Relaxed structures: NiSi

The amount of Be in NiSi was varied, by putting it in place of one Si atom in cells of 32, 16 and 8 atoms. In each cell the atoms and the lattice relaxed.

NiSi (P213), relaxed in SCAN (VASP):
{"group": "P2_13", "cell": {"a": 4.449}, "sites": [["Ni", "4a", 0.1516, 0.8484, 0.3484], ["Si", "4a", 0.1536, 0.6536, 0.8464]]}

Be substituting for Si in NiSi (P213), 6.25% Be, relaxed in r2SCAN (our DFT code):
{"group": "R3", "cell": {"a": 12.556, "c": 7.696}, "sites": [["Be", "3a", 0, 0, 0.9007], ["Ni", "3a", 0, 0, 0.6006], ["Ni", "9b", 0.0162, 0.1329, 0.1348], ["Ni", "9b", 0.0168, 0.6357, 0.1332], ["Ni", "9b", 0.0337, 0.2168, 0.467], ["Ni", "9b", 0.1664, 0.8328, 0.9339], ["Ni", "9b", 0.1804, 0.4644, 0.4642], ["Si", "9b", 0.0011, 0.501, 0.9034], ["Si", "9b", 0.0485, 0.8537, 0.7035], ["Si", "9b", 0.0525, 0.3534, 0.699], ["Si", "9b", 0.1341, 0.1157, 0.3661], ["Si", "9b", 0.1521, 0.6984, 0.6943]]}

Be substituting for Si in NiSi (P213), 6.25% Be, relaxed in PBEsol (our DFT code):
{"group": "R3", "cell": {"a": 12.563, "c": 7.701}, "sites": [["Be", "3a", 0, 0, 0.9012], ["Ni", "3a", 0, 0, 0.6009], ["Ni", "9b", 0.0163, 0.1327, 0.1344], ["Ni", "9b", 0.0168, 0.6356, 0.1333], ["Ni", "9b", 0.0338, 0.2168, 0.4671], ["Ni", "9b", 0.1664, 0.8328, 0.9338], ["Ni", "9b", 0.1807, 0.4647, 0.4643], ["Si", "9b", 0.0011, 0.501, 0.9039], ["Si", "9b", 0.0487, 0.8541, 0.7034], ["Si", "9b", 0.0527, 0.3537, 0.699], ["Si", "9b", 0.1342, 0.1155, 0.366], ["Si", "9b", 0.1519, 0.6984, 0.6942]]}

Be substituting for Si in NiSi (P213), 6.25% Be, relaxed in HSE06 (our DFT code):
{"group": "R3", "cell": {"a": 12.543, "c": 7.696}, "sites": [["Be", "3a", 0, 0, 0.9004], ["Ni", "3a", 0, 0, 0.6005], ["Ni", "9b", 0.0154, 0.1327, 0.1347], ["Ni", "9b", 0.0162, 0.6356, 0.1326], ["Ni", "9b", 0.0343, 0.2165, 0.4666], ["Ni", "9b", 0.1665, 0.8328, 0.9353], ["Ni", "9b", 0.1796, 0.4638, 0.4641], ["Si", "9b", 0.001, 0.5011, 0.9035], ["Si", "9b", 0.0483, 0.8538, 0.7038], ["Si", "9b", 0.0525, 0.3533, 0.699], ["Si", "9b", 0.1341, 0.1157, 0.3658], ["Si", "9b", 0.1521, 0.6982, 0.6942]]}

Be substituting for Si in NiSi (P213), 12.5% Be, relaxed in r2SCAN (our DFT code):
{"group": "R3", "cell": {"a": 6.245, "c": 15.333}, "sites": [["Be", "3a", 0, 0, 0.2989], ["Ni", "3a", 0, 0, 0.4505], ["Ni", "3a", 0, 0, 0.9496], ["Ni", "9b", 0.0977, 0.403, 0.3508], ["Ni", "9b", 0.0982, 0.3974, 0.849], ["Si", "3a", 0, 0, 0.7987], ["Si", "9b", 0.028, 0.7596, 0.5688], ["Si", "9b", 0.0435, 0.7661, 0.0656]]}

Be substituting for Si in NiSi (P213), 12.5% Be, relaxed in PBEsol (our DFT code):
{"group": "R3", "cell": {"a": 6.246, "c": 15.338}, "sites": [["Be", "3a", 0, 0, 0.2986], ["Ni", "3a", 0, 0, 0.4503], ["Ni", "3a", 0, 0, 0.9496], ["Ni", "9b", 0.0977, 0.4025, 0.3507], ["Ni", "9b", 0.0988, 0.3979, 0.8492], ["Si", "3a", 0, 0, 0.7985], ["Si", "9b", 0.0285, 0.7601, 0.5688], ["Si", "9b", 0.0441, 0.7665, 0.0656]]}

Be substituting for Si in NiSi (P213), 12.5% Be, relaxed in HSE06 (our DFT code):
{"group": "R3", "cell": {"a": 6.235, "c": 15.343}, "sites": [["Be", "3a", 0, 0, 0.2988], ["Ni", "3a", 0, 0, 0.4506], ["Ni", "3a", 0, 0, 0.9491], ["Ni", "9b", 0.0973, 0.4038, 0.3509], ["Ni", "9b", 0.0973, 0.3973, 0.8489], ["Si", "3a", 0, 0, 0.7987], ["Si", "9b", 0.0274, 0.7589, 0.569], ["Si", "9b", 0.044, 0.7662, 0.0655]]}

Be substituting for Si in NiSi (P213), 25% Be, relaxed in r2SCAN (our DFT code):
{"group": "R3", "cell": {"a": 6.198, "c": 7.581}, "sites": [["Be", "3a", 0, 0, 0.5956], ["Ni", "3a", 0, 0, 0.8979], ["Ni", "9b", 0.0289, 0.7619, 0.367], ["Si", "9b", 0.0921, 0.39, 0.8018]]}

Be substituting for Si in NiSi (P213), 25% Be, relaxed in PBEsol (our DFT code):
{"group": "R3", "cell": {"a": 6.196, "c": 7.581}, "sites": [["Be", "3a", 0, 0, 0.5952], ["Ni", "3a", 0, 0, 0.8976], ["Ni", "9b", 0.0293, 0.7622, 0.3672], ["Si", "9b", 0.0924, 0.39, 0.8018]]}

Be substituting for Si in NiSi (P213), 25% Be, relaxed in SCAN (VASP):
{"group": "R3", "cell": {"a": 6.169, "c": 7.566}, "sites": [["Be", "3a", 0, 0, 0.595], ["Ni", "3a", 0, 0, 0.8984], ["Ni", "9b", 0.0296, 0.7631, 0.3672], ["Si", "9b", 0.0932, 0.3901, 0.8016]]}

Be substituting for Si in NiSi (P213), 25% Be, relaxed in HSE06 (our DFT code):
{"group": "R3", "cell": {"a": 6.184, "c": 7.595}, "sites": [["Be", "3a", 0, 0, 0.5952], ["Ni", "3a", 0, 0, 0.8976], ["Ni", "9b", 0.0278, 0.7614, 0.3669], ["Si", "9b", 0.0919, 0.3894, 0.8021]]}
